Relaxed structures: MgCd2Te3

The Mg and Cd atoms of MgCd2Te3 were arranged in different patterns on the sites that they share. All patterns used one cell of 12 atoms with 6 of these sites, and the atoms and the lattice relaxed.

MgCd2Te3 (Cm), Imm2 order, relaxed in HSE06 (VASP):
{"group": "Cm", "cell": {"a": 7.991, "b": 13.846, "c": 4.62, "beta": 125.32}, "sites": [["Cd", "4b", 0.4165, 0.1661, 0.9989], ["Mg", "2a", 0.4147, 0.5, 0.9968], ["Te", "2a", 0.173, 0.5, 0.2552], ["Te", "4b", 0.1628, 0.1645, 0.2452]]}

MgCd2Te3 (Cm), Cm order, relaxed in HSE06 (VASP):
{"group": "Cm", "cell": {"a": 7.997, "b": 13.854, "c": 7.99, "beta": 109.49}, "sites": [["Cd", "2a", 0.4164, 0, 0.9995], ["Cd", "2a", 0.418, 0.5, 0.5017], ["Cd", "4b", 0.4169, 0.1675, 0.5019], ["Mg", "4b", 0.4164, 0.3335, 0.9995], ["Te", "2a", 0.0389, 0, 0.8788], ["Te", "2a", 0.0418, 0.5, 0.3767], ["Te", "4b", 0.0405, 0.1664, 0.371], ["Te", "4b", 0.0449, 0.3311, 0.8791]]}

MgCd2Te3 (Cm), Cm order, relaxed in PBEsol (GPAW):
{"group": "Cm", "cell": {"a": 7.912, "b": 13.705, "c": 7.904, "beta": 109.49}, "sites": [["Cd", "2a", 0.4154, 0.5, 0.4985], ["Cd", "2a", 0.4167, 0, 0.9998], ["Cd", "4b", 0.4167, 0.1669, 0.4984], ["Mg", "4b", 0.417, 0.3334, 0.0005], ["Te", "2a", 0.2912, 0, 0.6236], ["Te", "2a", 0.2924, 0.5, 0.1226], ["Te", "4b", 0.2903, 0.1674, 0.1225], ["Te", "4b", 0.2922, 0.3333, 0.6264]]}

MgCd2Te3 (Cm), Cm order, relaxed in r2SCAN (VASP):
{"group": "Cm", "cell": {"a": 7.994, "b": 13.846, "c": 7.986, "beta": 109.49}, "sites": [["Cd", "2a", 0.4165, 0, 0.9994], ["Cd", "2a", 0.4184, 0.5, 0.502], ["Cd", "4b", 0.4168, 0.1674, 0.5021], ["Mg", "4b", 0.4162, 0.3335, 0.9992], ["Te", "2a", 0.039, 0, 0.879], ["Te", "2a", 0.042, 0.5, 0.3768], ["Te", "4b", 0.0404, 0.1665, 0.3707], ["Te", "4b", 0.0449, 0.3311, 0.8792]]}
